Trigonal ReMo3S2Se4Te2 from first principles

This crystal was built from WMo3S2Se4Te2 (P3m1) by replacing W by Re.

We optimised the atoms and lattice with plane-wave rev-vdW-DF2 in VASP, keeping the symmetry. We then ran the hybrid HSE06+D3(BJ) (VASP) on the result.

Computing times, on virtual CPUs of a shared Intel Xeon server
Method | k-points | One run
rev-vdW-DF2 (VASP) | 11×11×1 | not given
r2SCAN+D3(BJ) (GPAW) | 11×11×1 | 2.8 min on 8 CPUs
HSE06+D3(BJ) (VASP) | 10×10×1 | not given
One run is the wall time to compute the 12-atom cell from scratch, at fixed geometry with those k-points, plus any analysis of its bands, orbitals and charges, which differs between methods. HSE06+D3(BJ) (VASP) takes its exact exchange from every second k-point along each axis.

A machine-learned potential finds that this structure, once disturbed, distorts and gains at least 9 meV per atom. The formation energy's elemental references include the S8 molecule. HSE06+D3(BJ) tends to make a metal's bands too wide and its moments too large, so a GGA is often nearer to measurement. The density of states is a broadened average over interpolated bands, and can be 20% or more from the value at the Fermi level itself.

data_ReMo3S2Se4Te2
_symmetry_space_group_name_H-M 'P3m1'
_symmetry_Int_Tables_number 156
_cell_length_a 3.29
_cell_length_b 3.29
_cell_length_c 26.363
_cell_angle_alpha 90
_cell_angle_beta 90
_cell_angle_gamma 120
loop_
_atom_site_label
_atom_site_fract_x
_atom_site_fract_y
_atom_site_fract_z
S1 0 0 0.1944
S2 0 0 0.3104
Se1 0 0 0.6743
Se2 0 0 0.802
Se3 0.3333 0.6667 0.4271
Se4 0.3333 0.6667 0.5547
Mo1 0 0 0.4909
Mo2 0.3333 0.6667 0.2524
Mo3 0.3333 0.6667 0.7381
Te1 0.3333 0.6667 0.0742
Te2 0.3333 0.6667 0.9263
Re1 0 0 0.0003

Property | Method and value
Formation energy (eV/atom) | rev-vdW-DF2 gives −0.518
Volume per atom (Å³) | rev-vdW-DF2 gives 20.60
Density of states within 0.4 eV of E_F (states/eV per atom) | rev-vdW-DF2 gives 0.25, HSE06+D3(BJ) gives 0.17

It has no band gap in rev-vdW-DF2. It has none in HSE06+D3(BJ) either.